Relaxed structures: Ti2C

In Ti2C, every C atom was replaced by Si or Ge. Each began in the structure of Ti2C, and the atoms and the lattice relaxed within its symmetry.

Ti2Si (R-3m), relaxed in PBE (ABINIT):
{"group": "R-3m", "cell": {"a": 3.581, "c": 14.187}, "sites": [["Si", "3b", 0, 0, 0.5], ["Ti", "6c", 0, 0, 0.2627]]}

Ti2Ge (R-3m), unstable to distortion according to a learned potential, relaxed in PBE (ABINIT):
{"group": "R-3m", "cell": {"a": 3.622, "c": 14.532}, "sites": [["Ge", "3b", 0, 0, 0.5], ["Ti", "6c", 0, 0, 0.2642]]}
